Relaxed structures: Mo4Al3

In Mo4Al3, one Mo atom in 20 (next to 6 Al and 8 Mo) was replaced by Mn, Fe or W. All runs used one cell of 35 atoms, in which the atoms and the lattice relaxed.

Mo4Al3 (I4/mmm), relaxed in SG4 (VASP):
{"group": "I4/mmm", "cell": {"a": 3.218, "c": 20.44}, "sites": [["Al", "2a", 0, 0, 0], ["Al", "4e", 0, 0, 0.2867], ["Mo", "4e", 0, 0, 0.1397], ["Mo", "4e", 0, 0, 0.4267]]}

Mo4Al3 (I4/mmm), relaxed in r2SCAN+rVV10 (our DFT code):
{"group": "I4/mmm", "cell": {"a": 3.226, "c": 20.455}, "sites": [["Al", "2a", 0, 0, 0], ["Al", "4e", 0, 0, 0.2864], ["Mo", "4e", 0, 0, 0.1398], ["Mo", "4e", 0, 0, 0.4268]]}

Mo4Al3 (I4/mmm), relaxed in HSE06 (our DFT code):
{"group": "I4/mmm", "cell": {"a": 3.228, "c": 20.342}, "sites": [["Al", "2a", 0, 0, 0], ["Al", "4e", 0, 0, 0.287], ["Mo", "4e", 0, 0, 0.1391], ["Mo", "4e", 0, 0, 0.4272]]}

Mn substituting for Mo (next to 6 Al and 8 Mo) in Mo4Al3 (I4/mmm), 1 in 20, relaxed in r2SCAN (our DFT code):
{"group": "I4", "cell": {"a": 7.179, "c": 20.549}, "sites": [["Al", "2a", 0, 0, 0.3134], ["Al", "2a", 0, 0, 0.5998], ["Al", "2a", 0, 0, 0.8888], ["Al", "8c", 0.0982, 0.7083, 0.8125], ["Al", "8c", 0.0984, 0.6986, 0.3856], ["Al", "8c", 0.0996, 0.698, 0.1004], ["Mn", "2a", 0, 0, 0.7391], ["Mo", "2a", 0, 0, 0.0271], ["Mo", "2a", 0, 0, 0.1737], ["Mo", "2a", 0, 0, 0.4594], ["Mo", "8c", 0.0989, 0.7053, 0.6749], ["Mo", "8c", 0.0999, 0.6986, 0.2404], ["Mo", "8c", 0.1, 0.7003, 0.9597], ["Mo", "8c", 0.1003, 0.7006, 0.5261]]}

Mn substituting for Mo (next to 6 Al and 8 Mo) in Mo4Al3 (I4/mmm), 1 in 20, relaxed in PBEsol (our DFT code):
{"group": "I4", "cell": {"a": 7.138, "c": 20.508}, "sites": [["Al", "2a", 0, 0, 0.3131], ["Al", "2a", 0, 0, 0.5998], ["Al", "2a", 0, 0, 0.8894], ["Al", "8c", 0.0983, 0.7082, 0.8122], ["Al", "8c", 0.0984, 0.6986, 0.3859], ["Al", "8c", 0.0994, 0.6981, 0.1004], ["Mn", "2a", 0, 0, 0.7386], ["Mo", "2a", 0, 0, 0.0272], ["Mo", "2a", 0, 0, 0.1738], ["Mo", "2a", 0, 0, 0.4594], ["Mo", "8c", 0.0989, 0.7051, 0.6748], ["Mo", "8c", 0.0999, 0.6986, 0.2404], ["Mo", "8c", 0.1001, 0.7002, 0.9598], ["Mo", "8c", 0.1003, 0.7006, 0.5261]]}

Mn substituting for Mo (next to 6 Al and 8 Mo) in Mo4Al3 (I4/mmm), 1 in 20, relaxed in SG4 (VASP):
{"group": "I4", "cell": {"a": 7.149, "c": 20.486}, "sites": [["Al", "2a", 0, 0, 0.3132], ["Al", "2a", 0, 0, 0.5998], ["Al", "2a", 0, 0, 0.8893], ["Al", "8c", 0.0983, 0.7081, 0.8123], ["Al", "8c", 0.0984, 0.6986, 0.3859], ["Al", "8c", 0.0994, 0.6981, 0.1004], ["Mn", "2a", 0, 0, 0.7387], ["Mo", "2a", 0, 0, 0.0273], ["Mo", "2a", 0, 0, 0.1736], ["Mo", "2a", 0, 0, 0.4594], ["Mo", "8c", 0.0989, 0.7051, 0.6747], ["Mo", "8c", 0.0998, 0.6986, 0.2404], ["Mo", "8c", 0.1001, 0.7002, 0.9598], ["Mo", "8c", 0.1003, 0.7006, 0.5263]]}

Mn substituting for Mo (next to 6 Al and 8 Mo) in Mo4Al3 (I4/mmm), 1 in 20, relaxed in r2SCAN+rVV10 (our DFT code):
{"group": "I4", "cell": {"a": 7.164, "c": 20.511}, "sites": [["Al", "2a", 0, 0, 0.3134], ["Al", "2a", 0, 0, 0.5998], ["Al", "2a", 0, 0, 0.8887], ["Al", "8c", 0.0983, 0.7083, 0.8126], ["Al", "8c", 0.0983, 0.6986, 0.3856], ["Al", "8c", 0.0996, 0.698, 0.1004], ["Mn", "2a", 0, 0, 0.7391], ["Mo", "2a", 0, 0, 0.0272], ["Mo", "2a", 0, 0, 0.1736], ["Mo", "2a", 0, 0, 0.4593], ["Mo", "8c", 0.0989, 0.7053, 0.6748], ["Mo", "8c", 0.0999, 0.6986, 0.2404], ["Mo", "8c", 0.1, 0.7003, 0.9597], ["Mo", "8c", 0.1003, 0.7006, 0.5262]]}

Mn substituting for Mo (next to 6 Al and 8 Mo) in Mo4Al3 (I4/mmm), 1 in 20, relaxed in HSE06 (our DFT code):
{"group": "I4", "cell": {"a": 7.158, "c": 20.467}, "sites": [["Al", "2a", 0, 0, 0.3129], ["Al", "2a", 0, 0, 0.5997], ["Al", "2a", 0, 0, 0.8891], ["Al", "8c", 0.0978, 0.7093, 0.812], ["Al", "8c", 0.0983, 0.6986, 0.3861], ["Al", "8c", 0.0999, 0.6984, 0.1003], ["Mn", "2a", 0, 0, 0.7398], ["Mo", "2a", 0, 0, 0.0267], ["Mo", "2a", 0, 0, 0.1739], ["Mo", "2a", 0, 0, 0.4599], ["Mo", "8c", 0.0988, 0.7055, 0.675], ["Mo", "8c", 0.0994, 0.6986, 0.2399], ["Mo", "8c", 0.0997, 0.7004, 0.9601], ["Mo", "8c", 0.1002, 0.7005, 0.5261]]}

Fe substituting for Mo (next to 6 Al and 8 Mo) in Mo4Al3 (I4/mmm), 1 in 20, relaxed in r2SCAN (our DFT code):
{"group": "I4", "cell": {"a": 7.165, "c": 20.589}, "sites": [["Al", "2a", 0, 0, 0.1131], ["Al", "2a", 0, 0, 0.3998], ["Al", "2a", 0, 0, 0.6885], ["Al", "8c", 0.098, 0.708, 0.6125], ["Al", "8c", 0.0984, 0.6989, 0.1856], ["Al", "8c", 0.0997, 0.6986, 0.9003], ["Fe", "2a", 0, 0, 0.5441], ["Mo", "2a", 0, 0, 0.2592], ["Mo", "2a", 0, 0, 0.8265], ["Mo", "2a", 0, 0, 0.9739], ["Mo", "8c", 0.0987, 0.7043, 0.4747], ["Mo", "8c", 0.0999, 0.7001, 0.7595], ["Mo", "8c", 0.1007, 0.6999, 0.3258], ["Mo", "8c", 0.1008, 0.6979, 0.0403]]}

Fe substituting for Mo (next to 6 Al and 8 Mo) in Mo4Al3 (I4/mmm), 1 in 20, relaxed in PBEsol (our DFT code):
{"group": "I4", "cell": {"a": 7.125, "c": 20.545}, "sites": [["Al", "2a", 0, 0, 0.3129], ["Al", "2a", 0, 0, 0.5998], ["Al", "2a", 0, 0, 0.8891], ["Al", "8c", 0.0981, 0.7081, 0.8122], ["Al", "8c", 0.0984, 0.699, 0.3859], ["Al", "8c", 0.0996, 0.6986, 0.1003], ["Fe", "2a", 0, 0, 0.7434], ["Mo", "2a", 0, 0, 0.0267], ["Mo", "2a", 0, 0, 0.174], ["Mo", "2a", 0, 0, 0.4592], ["Mo", "8c", 0.0987, 0.7042, 0.6746], ["Mo", "8c", 0.1, 0.7, 0.9596], ["Mo", "8c", 0.1005, 0.698, 0.2403], ["Mo", "8c", 0.1007, 0.6999, 0.5258]]}

Fe substituting for Mo (next to 6 Al and 8 Mo) in Mo4Al3 (I4/mmm), 1 in 20, relaxed in SG4 (VASP):
{"group": "I4", "cell": {"a": 7.135, "c": 20.526}, "sites": [["Al", "2a", 0, 0, 0.1129], ["Al", "2a", 0, 0, 0.3998], ["Al", "2a", 0, 0, 0.689], ["Al", "8c", 0.0981, 0.7081, 0.6122], ["Al", "8c", 0.0984, 0.6989, 0.1859], ["Al", "8c", 0.0996, 0.6986, 0.9003], ["Fe", "2a", 0, 0, 0.5435], ["Mo", "2a", 0, 0, 0.2592], ["Mo", "2a", 0, 0, 0.8268], ["Mo", "2a", 0, 0, 0.9738], ["Mo", "8c", 0.0987, 0.7042, 0.4745], ["Mo", "8c", 0.1, 0.7, 0.7596], ["Mo", "8c", 0.1004, 0.698, 0.0403], ["Mo", "8c", 0.1007, 0.6999, 0.326]]}

Fe substituting for Mo (next to 6 Al and 8 Mo) in Mo4Al3 (I4/mmm), 1 in 20, relaxed in r2SCAN+rVV10 (our DFT code):
{"group": "I4", "cell": {"a": 7.15, "c": 20.554}, "sites": [["Al", "2a", 0, 0, 0.3132], ["Al", "2a", 0, 0, 0.5998], ["Al", "2a", 0, 0, 0.8884], ["Al", "8c", 0.0981, 0.708, 0.8126], ["Al", "8c", 0.0984, 0.6989, 0.3855], ["Al", "8c", 0.0997, 0.6986, 0.1003], ["Fe", "2a", 0, 0, 0.744], ["Mo", "2a", 0, 0, 0.0266], ["Mo", "2a", 0, 0, 0.1738], ["Mo", "2a", 0, 0, 0.4592], ["Mo", "8c", 0.0987, 0.7044, 0.6746], ["Mo", "8c", 0.1, 0.7001, 0.9594], ["Mo", "8c", 0.1007, 0.6999, 0.5259], ["Mo", "8c", 0.1008, 0.698, 0.2404]]}

Fe substituting for Mo (next to 6 Al and 8 Mo) in Mo4Al3 (I4/mmm), 1 in 20, relaxed in HSE06 (our DFT code):
{"group": "I4", "cell": {"a": 7.148, "c": 20.48}, "sites": [["Al", "2a", 0, 0, 0.3128], ["Al", "2a", 0, 0, 0.5998], ["Al", "2a", 0, 0, 0.8888], ["Al", "8c", 0.0977, 0.7079, 0.812], ["Al", "8c", 0.0985, 0.6989, 0.3862], ["Al", "8c", 0.0995, 0.6994, 0.1002], ["Fe", "2a", 0, 0, 0.7444], ["Mo", "2a", 0, 0, 0.026], ["Mo", "2a", 0, 0, 0.1742], ["Mo", "2a", 0, 0, 0.4597], ["Mo", "8c", 0.0988, 0.7043, 0.6746], ["Mo", "8c", 0.0998, 0.7004, 0.9598], ["Mo", "8c", 0.1005, 0.6996, 0.526], ["Mo", "8c", 0.1007, 0.6981, 0.2398]]}

W substituting for Mo (next to 6 Al and 8 Mo) in Mo4Al3 (I4/mmm), 1 in 20, relaxed in r2SCAN (our DFT code):
{"group": "I4", "cell": {"a": 7.231, "c": 20.485}, "sites": [["Al", "2a", 0, 0, 0.3136], ["Al", "2a", 0, 0, 0.6], ["Al", "2a", 0, 0, 0.8861], ["Al", "8c", 0.1001, 0.7002, 0.1], ["Al", "8c", 0.1001, 0.699, 0.8136], ["Al", "8c", 0.1003, 0.7002, 0.3865], ["Mo", "2a", 0, 0, 0.0267], ["Mo", "2a", 0, 0, 0.1735], ["Mo", "2a", 0, 0, 0.4603], ["Mo", "8c", 0.0999, 0.7001, 0.5267], ["Mo", "8c", 0.0999, 0.7, 0.9602], ["Mo", "8c", 0.1, 0.6998, 0.6732], ["Mo", "8c", 0.1005, 0.7001, 0.2398], ["W", "2a", 0, 0, 0.7394]]}

W substituting for Mo (next to 6 Al and 8 Mo) in Mo4Al3 (I4/mmm), 1 in 20, relaxed in PBEsol (our DFT code):
{"group": "I4", "cell": {"a": 7.188, "c": 20.452}, "sites": [["Al", "2a", 0, 0, 0.3133], ["Al", "2a", 0, 0, 0.6], ["Al", "2a", 0, 0, 0.8864], ["Al", "8c", 0.1001, 0.7003, 0.1], ["Al", "8c", 0.1002, 0.6988, 0.8134], ["Al", "8c", 0.1004, 0.7002, 0.3869], ["Mo", "2a", 0, 0, 0.0264], ["Mo", "2a", 0, 0, 0.1736], ["Mo", "2a", 0, 0, 0.4603], ["Mo", "8c", 0.0999, 0.7, 0.9602], ["Mo", "8c", 0.0999, 0.7, 0.5265], ["Mo", "8c", 0.1, 0.6997, 0.6734], ["Mo", "8c", 0.1005, 0.7001, 0.2398], ["W", "2a", 0, 0, 0.7394]]}

W substituting for Mo (next to 6 Al and 8 Mo) in Mo4Al3 (I4/mmm), 1 in 20, relaxed in SG4 (VASP):
{"group": "I4", "cell": {"a": 7.2, "c": 20.427}, "sites": [["Al", "2a", 0, 0, 0.3133], ["Al", "2a", 0, 0, 0.6], ["Al", "2a", 0, 0, 0.8864], ["Al", "8c", 0.1001, 0.7003, 0.1], ["Al", "8c", 0.1002, 0.6988, 0.8134], ["Al", "8c", 0.1004, 0.7002, 0.3868], ["Mo", "2a", 0, 0, 0.0266], ["Mo", "2a", 0, 0, 0.1734], ["Mo", "2a", 0, 0, 0.4604], ["Mo", "8c", 0.0999, 0.7, 0.5267], ["Mo", "8c", 0.0999, 0.7, 0.9603], ["Mo", "8c", 0.1, 0.6996, 0.6732], ["Mo", "8c", 0.1005, 0.7001, 0.2398], ["W", "2a", 0, 0, 0.7395]]}

W substituting for Mo (next to 6 Al and 8 Mo) in Mo4Al3 (I4/mmm), 1 in 20, relaxed in r2SCAN+rVV10 (our DFT code):
{"group": "I4", "cell": {"a": 7.217, "c": 20.445}, "sites": [["Al", "2a", 0, 0, 0.3136], ["Al", "2a", 0, 0, 0.6], ["Al", "2a", 0, 0, 0.8861], ["Al", "8c", 0.1001, 0.7002, 0.1], ["Al", "8c", 0.1001, 0.699, 0.8137], ["Al", "8c", 0.1003, 0.7002, 0.3865], ["Mo", "2a", 0, 0, 0.0268], ["Mo", "2a", 0, 0, 0.1734], ["Mo", "2a", 0, 0, 0.4603], ["Mo", "8c", 0.0999, 0.7001, 0.5268], ["Mo", "8c", 0.0999, 0.7, 0.9602], ["Mo", "8c", 0.1, 0.6998, 0.6731], ["Mo", "8c", 0.1006, 0.7001, 0.2399], ["W", "2a", 0, 0, 0.7394]]}

W substituting for Mo (next to 6 Al and 8 Mo) in Mo4Al3 (I4/mmm), 1 in 20, relaxed in HSE06 (our DFT code):
{"group": "I4", "cell": {"a": 7.219, "c": 20.341}, "sites": [["Al", "2a", 0, 0, 0.313], ["Al", "2a", 0, 0, 0.6], ["Al", "2a", 0, 0, 0.8867], ["Al", "8c", 0.1, 0.7003, 0.1], ["Al", "8c", 0.1003, 0.6985, 0.8131], ["Al", "8c", 0.1005, 0.7002, 0.3871], ["Mo", "2a", 0, 0, 0.0271], ["Mo", "2a", 0, 0, 0.173], ["Mo", "2a", 0, 0, 0.4609], ["Mo", "8c", 0.0998, 0.7002, 0.5273], ["Mo", "8c", 0.1, 0.7, 0.9608], ["Mo", "8c", 0.1, 0.6997, 0.6726], ["Mo", "8c", 0.1007, 0.7001, 0.2393], ["W", "2a", 0, 0, 0.7388]]}
